Relaxed structures: Si2CGe

In Si2CGe, every Si atom was replaced by Sn or Pb. Each began in the structure of Si2CGe, and the atoms and the lattice relaxed within its symmetry.

Si2CGe (P-4m2), relaxed in PBEsol (our DFT code):
{"group": "P-4m2", "cell": {"a": 3.411, "c": 5.114}, "sites": [["C", "1a", 0, 0, 0], ["Ge", "1c", 0.5, 0.5, 0.5], ["Si", "2g", 0, 0.5, 0.8068]]}

Si2CGe (P-4m2), relaxed in LDA (VASP):
{"group": "P-4m2", "cell": {"a": 3.4, "c": 5.106}, "sites": [["C", "1a", 0, 0, 0], ["Ge", "1c", 0.5, 0.5, 0.5], ["Si", "2g", 0, 0.5, 0.8075]]}

Sn2CGe (P-4m2), relaxed in PBEsol (our DFT code):
{"group": "P-4m2", "cell": {"a": 3.906, "c": 5.674}, "sites": [["C", "1a", 0, 0, 0], ["Ge", "1c", 0.5, 0.5, 0.5], ["Sn", "2g", 0, 0.5, 0.7933]]}

Sn2CGe (P-4m2), relaxed in LDA (CP2K):
{"group": "P-4m2", "cell": {"a": 3.852, "c": 5.564}, "sites": [["C", "1a", 0, 0, 0], ["Ge", "1c", 0.5, 0.5, 0.5], ["Sn", "2g", 0, 0.5, 0.7904]]}

Pb2CGe (P-4m2), relaxed in PBEsol (our DFT code):
{"group": "P-4m2", "cell": {"a": 3.986, "c": 6.227}, "sites": [["C", "1a", 0, 0, 0], ["Ge", "1c", 0.5, 0.5, 0.5], ["Pb", "2g", 0, 0.5, 0.7956]]}

Pb2CGe (P-4m2), relaxed in LDA (VASP):
{"group": "P-4m2", "cell": {"a": 4.028, "c": 6.034}, "sites": [["C", "1a", 0, 0, 0], ["Ge", "1c", 0.5, 0.5, 0.5], ["Pb", "2g", 0, 0.5, 0.792]]}
